Relaxed structures: Ba2Au3Sn4As

In Ba2Au3Sn4As, every Sn atom was replaced by Al or Pb. Each began in the structure of Ba2Au3Sn4As, and the atoms and the lattice relaxed within its symmetry.

Ba2Au3Sn4As (P-4m2), relaxed in PBEsol (our DFT code):
{"group": "P-4m2", "cell": {"a": 4.913, "c": 10.726}, "sites": [["As", "1b", 0.5, 0.5, 0], ["Au", "1a", 0, 0, 0], ["Au", "2g", 0, 0.5, 0.6257], ["Ba", "2g", 0, 0.5, 0.2416], ["Sn", "1c", 0.5, 0.5, 0.5], ["Sn", "1d", 0, 0, 0.5], ["Sn", "2g", 0, 0.5, 0.8765]]}

Ba2Au3Sn4As (P-4m2), relaxed in vdW-DF-cx (VASP):
{"group": "P-4m2", "cell": {"a": 4.927, "c": 10.73}, "sites": [["As", "1b", 0.5, 0.5, 0], ["Au", "1a", 0, 0, 0], ["Au", "2g", 0, 0.5, 0.6254], ["Ba", "2g", 0, 0.5, 0.2419], ["Sn", "1c", 0.5, 0.5, 0.5], ["Sn", "1d", 0, 0, 0.5], ["Sn", "2g", 0, 0.5, 0.8761]]}

Ba2Au3Sn4As (P-4m2), relaxed in rMS-RPBEl (VASP):
{"group": "P-4m2", "cell": {"a": 4.956, "c": 10.852}, "sites": [["As", "1b", 0.5, 0.5, 0], ["Au", "1a", 0, 0, 0], ["Au", "2g", 0, 0.5, 0.6257], ["Ba", "2g", 0, 0.5, 0.242], ["Sn", "1c", 0.5, 0.5, 0.5], ["Sn", "1d", 0, 0, 0.5], ["Sn", "2g", 0, 0.5, 0.8769]]}

Ba2Au3Sn4As (P-4m2), relaxed in r2SCAN+SOC (our DFT code):
{"group": "P-4m2", "cell": {"a": 4.962, "c": 10.767}, "sites": [["As", "1b", 0.5, 0.5, 0], ["Au", "1a", 0, 0, 0], ["Au", "2g", 0, 0.5, 0.6246], ["Ba", "2g", 0, 0.5, 0.242], ["Sn", "1c", 0.5, 0.5, 0.5], ["Sn", "1d", 0, 0, 0.5], ["Sn", "2g", 0, 0.5, 0.8771]]}

Ba2Au3Sn4As (P-4m2), relaxed in HSE06 (our DFT code):
{"group": "P-4m2", "cell": {"a": 4.939, "c": 10.92}, "sites": [["As", "1b", 0.5, 0.5, 0], ["Au", "1a", 0, 0, 0], ["Au", "2g", 0, 0.5, 0.6275], ["Ba", "2g", 0, 0.5, 0.2419], ["Sn", "1c", 0.5, 0.5, 0.5], ["Sn", "1d", 0, 0, 0.5], ["Sn", "2g", 0, 0.5, 0.877]]}

Ba2Au3Sn4As (P-4m2), relaxed in HISS (our DFT code):
{"group": "P-4m2", "cell": {"a": 4.918, "c": 10.909}, "sites": [["As", "1b", 0.5, 0.5, 0], ["Au", "1a", 0, 0, 0], ["Au", "2g", 0, 0.5, 0.6281], ["Ba", "2g", 0, 0.5, 0.2423], ["Sn", "1c", 0.5, 0.5, 0.5], ["Sn", "1d", 0, 0, 0.5], ["Sn", "2g", 0, 0.5, 0.8771]]}

Ba2Au3Al4As (P-4m2), relaxed in PBEsol (our DFT code):
{"group": "P-4m2", "cell": {"a": 4.615, "c": 10.364}, "sites": [["Al", "1c", 0.5, 0.5, 0.5], ["Al", "1d", 0, 0, 0.5], ["Al", "2g", 0, 0.5, 0.8739], ["As", "1b", 0.5, 0.5, 0], ["Au", "1a", 0, 0, 0], ["Au", "2g", 0, 0.5, 0.6237], ["Ba", "2g", 0, 0.5, 0.246]]}

Ba2Au3Al4As (P-4m2), relaxed in vdW-DF-cx (VASP):
{"group": "P-4m2", "cell": {"a": 4.629, "c": 10.385}, "sites": [["Al", "1c", 0.5, 0.5, 0.5], ["Al", "1d", 0, 0, 0.5], ["Al", "2g", 0, 0.5, 0.8737], ["As", "1b", 0.5, 0.5, 0], ["Au", "1a", 0, 0, 0], ["Au", "2g", 0, 0.5, 0.6238], ["Ba", "2g", 0, 0.5, 0.246]]}

Ba2Au3Al4As (P-4m2), relaxed in r2SCAN+SOC (our DFT code):
{"group": "P-4m2", "cell": {"a": 4.642, "c": 10.472}, "sites": [["Al", "1c", 0.5, 0.5, 0.5], ["Al", "1d", 0, 0, 0.5], ["Al", "2g", 0, 0.5, 0.8745], ["As", "1b", 0.5, 0.5, 0], ["Au", "1a", 0, 0, 0], ["Au", "2g", 0, 0.5, 0.6233], ["Ba", "2g", 0, 0.5, 0.2462]]}

Ba2Au3Al4As (P-4m2), relaxed in HISS (our DFT code):
{"group": "P-4m2", "cell": {"a": 4.63, "c": 10.567}, "sites": [["Al", "1c", 0.5, 0.5, 0.5], ["Al", "1d", 0, 0, 0.5], ["Al", "2g", 0, 0.5, 0.8741], ["As", "1b", 0.5, 0.5, 0], ["Au", "1a", 0, 0, 0], ["Au", "2g", 0, 0.5, 0.624], ["Ba", "2g", 0, 0.5, 0.2465]]}

Ba2Au3Pb4As (P-4m2), relaxed in PBEsol (our DFT code):
{"group": "P-4m2", "cell": {"a": 5.063, "c": 10.958}, "sites": [["As", "1b", 0.5, 0.5, 0], ["Au", "1a", 0, 0, 0], ["Au", "2g", 0, 0.5, 0.6252], ["Ba", "2g", 0, 0.5, 0.2339], ["Pb", "1c", 0.5, 0.5, 0.5], ["Pb", "1d", 0, 0, 0.5], ["Pb", "2g", 0, 0.5, 0.8771]]}

Ba2Au3Pb4As (P-4m2), relaxed in vdW-DF-cx (VASP):
{"group": "P-4m2", "cell": {"a": 5.075, "c": 10.962}, "sites": [["As", "1b", 0.5, 0.5, 0], ["Au", "1a", 0, 0, 0], ["Au", "2g", 0, 0.5, 0.6249], ["Ba", "2g", 0, 0.5, 0.2346], ["Pb", "1c", 0.5, 0.5, 0.5], ["Pb", "1d", 0, 0, 0.5], ["Pb", "2g", 0, 0.5, 0.8763]]}

Ba2Au3Pb4As (P-4m2), relaxed in rMS-RPBEl (VASP):
{"group": "P-4m2", "cell": {"a": 5.117, "c": 11.099}, "sites": [["As", "1b", 0.5, 0.5, 0], ["Au", "1a", 0, 0, 0], ["Au", "2g", 0, 0.5, 0.6252], ["Ba", "2g", 0, 0.5, 0.2347], ["Pb", "1c", 0.5, 0.5, 0.5], ["Pb", "1d", 0, 0, 0.5], ["Pb", "2g", 0, 0.5, 0.8775]]}

Ba2Au3Pb4As (P-4m2), relaxed in r2SCAN+SOC (our DFT code):
{"group": "P-4m2", "cell": {"a": 5.136, "c": 10.9}, "sites": [["As", "1b", 0.5, 0.5, 0], ["Au", "1a", 0, 0, 0], ["Au", "2g", 0, 0.5, 0.6224], ["Ba", "2g", 0, 0.5, 0.2358], ["Pb", "1c", 0.5, 0.5, 0.5], ["Pb", "1d", 0, 0, 0.5], ["Pb", "2g", 0, 0.5, 0.8772]]}

Ba2Au3Pb4As (P-4m2), relaxed in HSE06 (our DFT code):
{"group": "P-4m2", "cell": {"a": 5.097, "c": 11.167}, "sites": [["As", "1b", 0.5, 0.5, 0], ["Au", "1a", 0, 0, 0], ["Au", "2g", 0, 0.5, 0.6271], ["Ba", "2g", 0, 0.5, 0.2336], ["Pb", "1c", 0.5, 0.5, 0.5], ["Pb", "1d", 0, 0, 0.5], ["Pb", "2g", 0, 0.5, 0.8777]]}

Ba2Au3Pb4As (P-4m2), relaxed in HISS (our DFT code):
{"group": "P-4m2", "cell": {"a": 5.073, "c": 11.151}, "sites": [["As", "1b", 0.5, 0.5, 0], ["Au", "1a", 0, 0, 0], ["Au", "2g", 0, 0.5, 0.6276], ["Ba", "2g", 0, 0.5, 0.2344], ["Pb", "1c", 0.5, 0.5, 0.5], ["Pb", "1d", 0, 0, 0.5], ["Pb", "2g", 0, 0.5, 0.8778]]}

Ba2Au3Pb4As (P-4m2), held on the lattice of Ba2Au3Sn4As, relaxed in r2SCAN (our DFT code):
{"group": "P-4m2", "cell": {"a": 4.969, "c": 10.812}, "sites": [["As", "1b", 0.5, 0.5, 0], ["Au", "1a", 0, 0, 0], ["Au", "2g", 0, 0.5, 0.6264], ["Ba", "2g", 0, 0.5, 0.2377], ["Pb", "1c", 0.5, 0.5, 0.5], ["Pb", "1d", 0, 0, 0.5], ["Pb", "2g", 0, 0.5, 0.8767]]}

Ba2Au3Pb4As (P-4m2), held on the lattice of Ba2Au3Sn4As, relaxed in PBEsol (our DFT code):
{"group": "P-4m2", "cell": {"a": 4.913, "c": 10.727}, "sites": [["As", "1b", 0.5, 0.5, 0], ["Au", "1a", 0, 0, 0], ["Au", "2g", 0, 0.5, 0.627], ["Ba", "2g", 0, 0.5, 0.2378], ["Pb", "1c", 0.5, 0.5, 0.5], ["Pb", "1d", 0, 0, 0.5], ["Pb", "2g", 0, 0.5, 0.8763]]}

Ba2Au3Pb4As (P-4m2), held on the lattice of Ba2Au3Sn4As, relaxed in vdW-DF-cx (VASP):
{"group": "P-4m2", "cell": {"a": 4.928, "c": 10.727}, "sites": [["As", "1b", 0.5, 0.5, 0], ["Au", "1a", 0, 0, 0], ["Au", "2g", 0, 0.5, 0.6265], ["Ba", "2g", 0, 0.5, 0.2381], ["Pb", "1c", 0.5, 0.5, 0.5], ["Pb", "1d", 0, 0, 0.5], ["Pb", "2g", 0, 0.5, 0.8755]]}

Ba2Au3Pb4As (P-4m2), held on the lattice of Ba2Au3Sn4As, relaxed in r2SCAN+SOC (our DFT code):
{"group": "P-4m2", "cell": {"a": 4.962, "c": 10.767}, "sites": [["As", "1b", 0.5, 0.5, 0], ["Au", "1a", 0, 0, 0], ["Au", "2g", 0, 0.5, 0.6259], ["Ba", "2g", 0, 0.5, 0.2391], ["Pb", "1c", 0.5, 0.5, 0.5], ["Pb", "1d", 0, 0, 0.5], ["Pb", "2g", 0, 0.5, 0.8763]]}

Ba2Au3Pb4As (P-4m2), held on the lattice of Ba2Au3Sn4As, relaxed in HISS (our DFT code):
{"group": "P-4m2", "cell": {"a": 4.919, "c": 10.906}, "sites": [["As", "1b", 0.5, 0.5, 0], ["Au", "1a", 0, 0, 0], ["Au", "2g", 0, 0.5, 0.6293], ["Ba", "2g", 0, 0.5, 0.2383], ["Pb", "1c", 0.5, 0.5, 0.5], ["Pb", "1d", 0, 0, 0.5], ["Pb", "2g", 0, 0.5, 0.8766]]}
